Crystal record: CaCoF5 (Immm)

This crystal was built from CaCrF5 (Immm) by replacing Cr by Co.

Method
We optimised the atoms and lattice with plane-wave r2SCAN in VASP, keeping the symmetry. We then ran the hybrid HSE06 (VASP) on the result. For comparison we relaxed it with PBEsol (Quantum ESPRESSO).

Computing times, on virtual CPUs of a shared Intel Xeon server
Method | k-points | One run
r2SCAN (VASP) | 6×6×5 | not given
r2SCAN (GPAW) | 6×6×5 | 14 min on 8 CPUs
PBEsol (Quantum ESPRESSO) | 6×6×5 | not given
SCAN+rVV10 (VASP) | 6×6×5 | not given
HSE06 (VASP) | 4×4×3 | not given
PBEsol+DMFT (w2dynamics) | 10×10×10 | not given
One run is the wall time to compute the 14-atom cell from scratch, at fixed geometry with those k-points, plus any analysis of its bands, orbitals and charges, which differs between methods. DMFT's k-points and times are for primitive cells, which can have fewer atoms, and one run covers its bands and all the iterations of its loop.

Bulk CaCoF5 was computed with one antiparallel order, which can lower its symmetry. At its relaxed geometry under PBEsol, the parallel order ends about 100 meV per magnetic atom higher, and no other order was tried.

Structure
{"space_group": "Immm (No. 71)", "abc_angstrom": [3.851, 6.508, 8.124], "angles": [90, 90, 90], "sites": [["F", "2d", 0, 0.5, 0], ["F", "4h", 0.5, 0.2001, 0], ["F", "4i", 0, 0, 0.2749], ["Ca", "2a", 0, 0, 0], ["Co", "2c", 0, 0, 0.5]]}

Ca has 6 F at 2.23 to 2.32 Å; Co has 6 F at 1.83 to 1.95 Å.

Properties
Property | Method and value
Band gap (eV) | r2SCAN gives 1.28, HSE06 gives 4.40, PBEsol gives 0.14
Formation energy (eV/atom) | r2SCAN gives −3.048, PBEsol gives −2.684
Volume per atom (Å³) | r2SCAN gives 14.54, PBEsol gives 14.47

In r2SCAN the gap is nearly direct; the valence edge is mainly Co d; the conduction edge is mainly Co d. The Bethe-Salpeter method HSE06+BSE in the program VASP has no result, as its attraction between an electron and a hole came out nearly as large as the gap, or larger. Dynamical mean-field theory (PBEsol+DMFT in w2dynamics; U = 8.1 eV and J = 0.88 eV on Co d; a static U of 12 eV on F p) describes the paramagnet at 600 K. Such results depend on U and J, and a gap is typically 0.6 eV off. The paramagnet is an insulator, whose states are 95% Co d just below the gap and 97% just above. It has a gap of about 3.9 eV and unscreened d moments of up to 3.8 μB.

Stability
At 0 K, the machine-learned potential SevenNet-0 finds no imaginary vibration in a supercell of 56 atoms.